Relaxed structures: Hf3ZrTiN5

One point defect at a time was put into Hf3ZrTiN5: N vacancy (site 2 of 5); Zr vacancy. The perfect cell has 40 atoms. Its lattice was held, and the atoms relaxed.

Hf3ZrTiN5 (R3m), relaxed in r2SCAN:
{"group": "R3m", "cell": {"a": 3.177, "c": 38.798}, "sites": [["Hf", "3a", 0, 0, 0.1969], ["Hf", "3a", 0, 0, 0.4029], ["Hf", "3a", 0, 0, 0.5993], ["N", "3a", 0, 0, 0.1023], ["N", "3a", 0, 0, 0.298], ["N", "3a", 0, 0, 0.498], ["N", "3a", 0, 0, 0.7035], ["N", "3a", 0, 0, 0.8981], ["Ti", "3a", 0, 0, 0.8006], ["Zr", "3a", 0, 0, 0.0005]]}

Hf3ZrTiN5 (R3m), relaxed in PBEsol:
{"group": "R3m", "cell": {"a": 3.157, "c": 38.545}, "sites": [["Hf", "3a", 0, 0, 0.197], ["Hf", "3a", 0, 0, 0.4029], ["Hf", "3a", 0, 0, 0.5992], ["N", "3a", 0, 0, 0.1026], ["N", "3a", 0, 0, 0.2985], ["N", "3a", 0, 0, 0.4976], ["N", "3a", 0, 0, 0.7031], ["N", "3a", 0, 0, 0.898], ["Ti", "3a", 0, 0, 0.8004], ["Zr", "3a", 0, 0, 0.0006]]}

A neutral N vacancy (site 2 of 5) in Hf3ZrTiN5 (R3m), 40-atom cell, relaxed in r2SCAN:
{"group": "R3m", "cell": {"a": 6.354, "c": 38.798}, "sites": [["Hf", "3a", 0, 0, 0.1975], ["Hf", "3a", 0, 0, 0.403], ["Hf", "3a", 0, 0, 0.599], ["Hf", "9b", 0.003, 0.5015, 0.1968], ["Hf", "9b", 0.1668, 0.3336, 0.7362], ["Hf", "9b", 0.1682, 0.3363, 0.9326], ["N", "3a", 0, 0, 0.1022], ["N", "3a", 0, 0, 0.2982], ["N", "3a", 0, 0, 0.4983], ["N", "3a", 0, 0, 0.7035], ["N", "9b", 0.1667, 0.3334, 0.4358], ["N", "9b", 0.167, 0.3339, 0.6316], ["N", "9b", 0.1671, 0.3342, 0.2313], ["N", "9b", 0.1675, 0.335, 0.8312], ["N", "9b", 0.1678, 0.3355, 0.0366], ["Ti", "3a", 0, 0, 0.8004], ["Ti", "9b", 0.0081, 0.504, 0.8007], ["Zr", "3a", 0, 0, 0.0009], ["Zr", "9b", 0.1684, 0.3368, 0.3336]]}

A neutral N vacancy (site 2 of 5) in Hf3ZrTiN5 (R3m), 40-atom cell, relaxed in PBEsol:
{"group": "R3m", "cell": {"a": 6.314, "c": 38.545}, "sites": [["Hf", "3a", 0, 0, 0.1975], ["Hf", "3a", 0, 0, 0.403], ["Hf", "3a", 0, 0, 0.5989], ["Hf", "9b", 0.0043, 0.5021, 0.1967], ["Hf", "9b", 0.1668, 0.3335, 0.7362], ["Hf", "9b", 0.1689, 0.3377, 0.9327], ["N", "3a", 0, 0, 0.1025], ["N", "3a", 0, 0, 0.2985], ["N", "3a", 0, 0, 0.498], ["N", "3a", 0, 0, 0.7031], ["N", "9b", 0.0001, 0.5, 0.1028], ["N", "9b", 0.167, 0.334, 0.2313], ["N", "9b", 0.1671, 0.3341, 0.831], ["N", "9b", 0.1671, 0.3342, 0.6319], ["N", "9b", 0.1674, 0.3348, 0.0363], ["Ti", "3a", 0, 0, 0.8002], ["Ti", "9b", 0.0067, 0.5033, 0.8005], ["Zr", "3a", 0, 0, 0.0009], ["Zr", "9b", 0.1678, 0.3356, 0.3337]]}

A neutral Zr vacancy in Hf3ZrTiN5 (R3m), 40-atom cell, relaxed in r2SCAN:
{"group": "R3m", "cell": {"a": 6.354, "c": 38.798}, "sites": [["Hf", "3a", 0, 0, 0.197], ["Hf", "3a", 0, 0, 0.4051], ["Hf", "3a", 0, 0, 0.5973], ["Hf", "9b", 0.0055, 0.5027, 0.601], ["Hf", "9b", 0.167, 0.3341, 0.5301], ["Hf", "9b", 0.1692, 0.3384, 0.7344], ["N", "3a", 0, 0, 0.1017], ["N", "3a", 0, 0, 0.2987], ["N", "3a", 0, 0, 0.4978], ["N", "3a", 0, 0, 0.7027], ["N", "3a", 0, 0, 0.8985], ["N", "9b", 0.0007, 0.5004, 0.498], ["N", "9b", 0.0026, 0.5013, 0.8986], ["N", "9b", 0.0119, 0.5059, 0.2975], ["N", "9b", 0.1689, 0.3377, 0.4352], ["N", "9b", 0.173, 0.3461, 0.0373], ["Ti", "3a", 0, 0, 0.8004], ["Ti", "9b", 0.0055, 0.5027, 0.8007], ["Zr", "9b", 0.0013, 0.5006, 0.0007]]}

A neutral Zr vacancy in Hf3ZrTiN5 (R3m), 40-atom cell, relaxed in PBEsol:
{"group": "R3m", "cell": {"a": 6.314, "c": 38.545}, "sites": [["Hf", "3a", 0, 0, 0.1971], ["Hf", "3a", 0, 0, 0.4049], ["Hf", "3a", 0, 0, 0.5975], ["Hf", "9b", 0.0051, 0.5025, 0.6008], ["Hf", "9b", 0.167, 0.334, 0.5303], ["Hf", "9b", 0.1691, 0.3382, 0.7345], ["N", "3a", 0, 0, 0.1021], ["N", "3a", 0, 0, 0.299], ["N", "3a", 0, 0, 0.4975], ["N", "3a", 0, 0, 0.7025], ["N", "3a", 0, 0, 0.8985], ["N", "9b", 0.0005, 0.5002, 0.4976], ["N", "9b", 0.0027, 0.5013, 0.8985], ["N", "9b", 0.0108, 0.5054, 0.298], ["N", "9b", 0.1687, 0.3374, 0.4356], ["N", "9b", 0.1725, 0.3451, 0.0369], ["Ti", "3a", 0, 0, 0.8002], ["Ti", "9b", 0.0045, 0.5022, 0.8004], ["Zr", "9b", 0.0009, 0.5004, 0.0007]]}
